Relaxed structures: HfSnS4

In HfSnS4, one Sn atom in 5 was replaced by Ga or Mo. All runs used one cell of 30 atoms, in which the atoms and the lattice relaxed.

Ga substituting for Sn in HfSnS4 (I-4), 1 in 5, spin-polarized, relaxed in PBE (GPAW) (doubtful):
{"group": "I-4", "cell": {"a": 13.38, "c": 10.315}, "sites": [["Ga", "2a", 0, 0, 0], ["Hf", "2d", 0, 0.5, 0.75], ["Hf", "8g", 0.099, 0.8037, 0.2469], ["S", "8g", 0.0418, 0.1369, 0.1264], ["S", "8g", 0.0448, 0.6589, 0.3686], ["S", "8g", 0.0542, 0.643, 0.874], ["S", "8g", 0.0547, 0.1546, 0.627], ["S", "8g", 0.2432, 0.7491, 0.1241], ["Sn", "8g", 0.1001, 0.2992, 0.4985]]}

Mo substituting for Sn in HfSnS4 (I-4), 1 in 5, spin-polarized, relaxed in PBE (GPAW):
{"group": "I-4", "cell": {"a": 13.49, "c": 10.287}, "sites": [["Hf", "2d", 0, 0.5, 0.75], ["Hf", "8g", 0.0994, 0.8029, 0.2477], ["Mo", "2a", 0, 0, 0], ["S", "8g", 0.0404, 0.1351, 0.1241], ["S", "8g", 0.044, 0.6596, 0.3678], ["S", "8g", 0.0549, 0.6417, 0.8738], ["S", "8g", 0.0575, 0.1548, 0.6255], ["S", "8g", 0.2423, 0.747, 0.1277], ["Sn", "8g", 0.1005, 0.2997, 0.4979]]}
